Relaxed structures: NaLi7O4

In NaLi7O4, every Na atom was replaced by K or Ag. Each began in the structure of NaLi7O4, and the atoms and the lattice relaxed within its symmetry.

NaLi7O4 (P-43m), relaxed in PBE+D2 (Quantum ESPRESSO):
{"group": "P-43m", "cell": {"a": 4.628}, "sites": [["Li", "1b", 0.5, 0.5, 0.5], ["Li", "3c", 0, 0.5, 0.5], ["Li", "3d", 0, 0, 0.5], ["Na", "1a", 0, 0, 0], ["O", "4e", 0.2632, 0.2632, 0.7368]]}

NaLi7O4 (P-43m), relaxed in rSCAN (GPAW):
{"group": "P-43m", "cell": {"a": 4.753}, "sites": [["Li", "1b", 0.5, 0.5, 0.5], ["Li", "3c", 0, 0.5, 0.5], ["Li", "3d", 0, 0, 0.5], ["Na", "1a", 0, 0, 0], ["O", "4e", 0.2611, 0.2611, 0.7389]]}

NaLi7O4 (P-43m), relaxed in PBE+D3(BJ) (CP2K):
{"group": "P-43m", "cell": {"a": 4.716}, "sites": [["Li", "1b", 0.5, 0.5, 0.5], ["Li", "3c", 0, 0.5, 0.5], ["Li", "3d", 0, 0, 0.5], ["Na", "1a", 0, 0, 0], ["O", "4e", 0.2622, 0.2622, 0.7378]]}

KLi7O4 (P-43m), unstable to distortion according to a learned potential, relaxed in PBE+D2 (Quantum ESPRESSO):
{"group": "P-43m", "cell": {"a": 4.872}, "sites": [["K", "1a", 0, 0, 0], ["Li", "1b", 0.5, 0.5, 0.5], ["Li", "3c", 0, 0.5, 0.5], ["Li", "3d", 0, 0, 0.5], ["O", "4e", 0.2738, 0.2738, 0.7262]]}

KLi7O4 (P-43m), unstable to distortion according to a learned potential, relaxed in rSCAN (GPAW):
{"group": "P-43m", "cell": {"a": 4.941}, "sites": [["K", "1a", 0, 0, 0], ["Li", "1b", 0.5, 0.5, 0.5], ["Li", "3c", 0, 0.5, 0.5], ["Li", "3d", 0, 0, 0.5], ["O", "4e", 0.273, 0.273, 0.727]]}

KLi7O4 (P-43m), unstable to distortion according to a learned potential, relaxed in PBE+D3(BJ) (CP2K):
{"group": "P-43m", "cell": {"a": 4.905}, "sites": [["K", "1a", 0, 0, 0], ["Li", "1b", 0.5, 0.5, 0.5], ["Li", "3c", 0, 0.5, 0.5], ["Li", "3d", 0, 0, 0.5], ["O", "4e", 0.2739, 0.2739, 0.7261]]}

Li7AgO4 (P-43m), unstable to distortion according to a learned potential, relaxed in PBE+D2 (Quantum ESPRESSO):
{"group": "P-43m", "cell": {"a": 4.787}, "sites": [["Ag", "1a", 0, 0, 0], ["Li", "1b", 0.5, 0.5, 0.5], ["Li", "3c", 0, 0.5, 0.5], ["Li", "3d", 0, 0, 0.5], ["O", "4e", 0.2709, 0.2709, 0.7291]]}

Li7AgO4 (P-43m), unstable to distortion according to a learned potential, relaxed in rSCAN (GPAW):
{"group": "P-43m", "cell": {"a": 4.834}, "sites": [["Ag", "1a", 0, 0, 0], ["Li", "1b", 0.5, 0.5, 0.5], ["Li", "3c", 0, 0.5, 0.5], ["Li", "3d", 0, 0, 0.5], ["O", "4e", 0.2694, 0.2694, 0.7306]]}

Li7AgO4 (P-43m), unstable to distortion according to a learned potential, relaxed in PBE+D3(BJ) (CP2K):
{"group": "P-43m", "cell": {"a": 4.796}, "sites": [["Ag", "1a", 0, 0, 0], ["Li", "1b", 0.5, 0.5, 0.5], ["Li", "3c", 0, 0.5, 0.5], ["Li", "3d", 0, 0, 0.5], ["O", "4e", 0.271, 0.271, 0.729]]}

Li7AgO4 (P-43m), held on the lattice of NaLi7O4, relaxed in PBE (VASP):
{"group": "P-43m", "cell": {"a": 4.782}, "sites": [["Ag", "1a", 0, 0, 0], ["Li", "1b", 0.5, 0.5, 0.5], ["Li", "3c", 0, 0.5, 0.5], ["Li", "3d", 0, 0, 0.5], ["O", "4e", 0.2707, 0.2707, 0.7293]]}

Li7AgO4 (P-43m), held on the lattice of NaLi7O4, relaxed in PBE+D2 (Quantum ESPRESSO):
{"group": "P-43m", "cell": {"a": 4.628}, "sites": [["Ag", "1a", 0, 0, 0], ["Li", "1b", 0.5, 0.5, 0.5], ["Li", "3c", 0, 0.5, 0.5], ["Li", "3d", 0, 0, 0.5], ["O", "4e", 0.2727, 0.2727, 0.7273]]}

Li7AgO4 (P-43m), held on the lattice of NaLi7O4, relaxed in rSCAN (GPAW):
{"group": "P-43m", "cell": {"a": 4.754}, "sites": [["Ag", "1a", 0, 0, 0], ["Li", "1b", 0.5, 0.5, 0.5], ["Li", "3c", 0, 0.5, 0.5], ["Li", "3d", 0, 0, 0.5], ["O", "4e", 0.2701, 0.2701, 0.7299]]}

Li7AgO4 (P-43m), held on the lattice of NaLi7O4, relaxed in PBE+D3(BJ) (CP2K):
{"group": "P-43m", "cell": {"a": 4.716}, "sites": [["Ag", "1a", 0, 0, 0], ["Li", "1b", 0.5, 0.5, 0.5], ["Li", "3c", 0, 0.5, 0.5], ["Li", "3d", 0, 0, 0.5], ["O", "4e", 0.2717, 0.2717, 0.7283]]}
